Relaxed structures: Ge6Se5Te

A uniaxial stress strained Ge6Se5Te along [100]. Positive strain is tensile. Indices refer to the conventional cell of the ordered crystal (C2/m). On the cubic axes of the simpler crystal in which Se and Te aren't told apart, [100] is of the type <332>. The atoms and the rest of the lattice relaxed, so that the only stress is the imposed one.

Ge6Se5Te (C2/m), -3% uniaxial strain along [100], relaxed in r2SCAN (VASP):
{"group": "C2/m", "cell": {"a": 12.9, "b": 4.074, "c": 11.538, "beta": 113.43}, "sites": [["Ge", "4i", 0.0028, 0, 0.2593], ["Ge", "4i", 0.1646, 0.5, 0.5945], ["Ge", "4i", 0.1763, 0.5, 0.1062], ["Se", "2c", 0, 0, 0.5], ["Se", "4i", 0.1549, 0.5, 0.8143], ["Se", "4i", 0.1698, 0.5, 0.3251], ["Te", "2a", 0, 0, 0]]}

Ge6Se5Te (C2/m), -3% uniaxial strain along [100], relaxed in PBEsol (GPAW):
{"group": "C2/m", "cell": {"a": 12.757, "b": 4.019, "c": 11.224, "beta": 114.05}, "sites": [["Ge", "4i", 0.0031, 0, 0.2584], ["Ge", "4i", 0.1661, 0.5, 0.5863], ["Ge", "4i", 0.1775, 0.5, 0.0943], ["Se", "2c", 0, 0, 0.5], ["Se", "4i", 0.1587, 0.5, 0.8263], ["Se", "4i", 0.1698, 0.5, 0.3327], ["Te", "2a", 0, 0, 0]]}

Ge6Se5Te (C2/m), -1.5% uniaxial strain along [100], relaxed in r2SCAN (VASP):
{"group": "C2/m", "cell": {"a": 13.099, "b": 4.055, "c": 11.542, "beta": 114.1}, "sites": [["Ge", "4i", 0.0022, 0, 0.2592], ["Ge", "4i", 0.1643, 0.5, 0.5947], ["Ge", "4i", 0.1756, 0.5, 0.1064], ["Se", "2c", 0, 0, 0.5], ["Se", "4i", 0.1553, 0.5, 0.8154], ["Se", "4i", 0.1705, 0.5, 0.3259], ["Te", "2a", 0, 0, 0]]}

Ge6Se5Te (C2/m), -1.5% uniaxial strain along [100], relaxed in PBEsol (GPAW):
{"group": "C2/m", "cell": {"a": 12.954, "b": 3.993, "c": 11.227, "beta": 114.67}, "sites": [["Ge", "4i", 0.0029, 0, 0.2583], ["Ge", "4i", 0.1663, 0.5, 0.5853], ["Ge", "4i", 0.1771, 0.5, 0.0929], ["Se", "2c", 0, 0, 0.5], ["Se", "4i", 0.1592, 0.5, 0.8275], ["Se", "4i", 0.1699, 0.5, 0.3333], ["Te", "2a", 0, 0, 0]]}

Ge6Se5Te (C2/m), +1.5% uniaxial strain along [100], relaxed in r2SCAN (VASP):
{"group": "C2/m", "cell": {"a": 13.498, "b": 4.019, "c": 11.554, "beta": 115.27}, "sites": [["Ge", "4i", 0.0004, 0, 0.7407], ["Ge", "4i", 0.1644, 0.5, 0.5945], ["Ge", "4i", 0.1737, 0.5, 0.1068], ["Se", "2c", 0, 0, 0.5], ["Se", "4i", 0.1555, 0.5, 0.8165], ["Se", "4i", 0.1728, 0.5, 0.3275], ["Te", "2a", 0, 0, 0]]}

Ge6Se5Te (C2/m), +1.5% uniaxial strain along [100], relaxed in PBEsol (GPAW):
{"group": "C2/m", "cell": {"a": 13.349, "b": 3.948, "c": 11.242, "beta": 115.76}, "sites": [["Ge", "4i", 0.0025, 0, 0.2582], ["Ge", "4i", 0.1667, 0.5, 0.5834], ["Ge", "4i", 0.1765, 0.5, 0.0904], ["Se", "2c", 0, 0, 0.5], ["Se", "4i", 0.1598, 0.5, 0.8293], ["Se", "4i", 0.1699, 0.5, 0.3343], ["Te", "2a", 0, 0, 0]]}

Ge6Se5Te (C2/m), +3% uniaxial strain along [100], relaxed in r2SCAN (VASP) (doubtful):
{"group": "C2/m", "cell": {"a": 13.699, "b": 4.019, "c": 11.564, "beta": 117.14}, "sites": [["Ge", "4i", 0.0009, 0, 0.2572], ["Ge", "4i", 0.1669, 0.5, 0.5678], ["Ge", "4i", 0.1731, 0.5, 0.0705], ["Se", "2c", 0, 0, 0.5], ["Se", "4i", 0.1601, 0.5, 0.8402], ["Se", "4i", 0.1653, 0.5, 0.3435], ["Te", "2a", 0, 0, 0]]}

Ge6Se5Te (C2/m), +3% uniaxial strain along [100], relaxed in PBEsol (GPAW):
{"group": "C2/m", "cell": {"a": 13.546, "b": 3.928, "c": 11.254, "beta": 116.3}, "sites": [["Ge", "4i", 0.0021, 0, 0.2581], ["Ge", "4i", 0.1671, 0.5, 0.5815], ["Ge", "4i", 0.1761, 0.5, 0.0882], ["Se", "2c", 0, 0, 0.5], ["Se", "4i", 0.16, 0.5, 0.8307], ["Se", "4i", 0.1697, 0.5, 0.3351], ["Te", "2a", 0, 0, 0]]}

Ge6Se5Te (C2/m), +3% uniaxial strain along [100], other dimensions held, relaxed in r2SCAN (VASP):
{"group": "C2/m", "cell": {"a": 13.697, "b": 4.036, "c": 11.613, "beta": 115.35}, "sites": [["Ge", "4i", 0.0041, 0, 0.7393], ["Ge", "4i", 0.1651, 0.5, 0.5954], ["Ge", "4i", 0.1708, 0.5, 0.1081], ["Se", "2c", 0, 0, 0.5], ["Se", "4i", 0.1535, 0.5, 0.8142], ["Se", "4i", 0.1756, 0.5, 0.3271], ["Te", "2a", 0, 0, 0]]}

Ge6Se5Te (C2/m), +3% uniaxial strain along [100], other dimensions held, relaxed in PBEsol (GPAW):
{"group": "C2/m", "cell": {"a": 13.546, "b": 3.971, "c": 11.296, "beta": 115.88}, "sites": [["Ge", "4i", 0.0016, 0, 0.2582], ["Ge", "4i", 0.167, 0.5, 0.5843], ["Ge", "4i", 0.176, 0.5, 0.0917], ["Se", "2c", 0, 0, 0.5], ["Se", "4i", 0.1599, 0.5, 0.8288], ["Se", "4i", 0.1703, 0.5, 0.334], ["Te", "2a", 0, 0, 0]]}
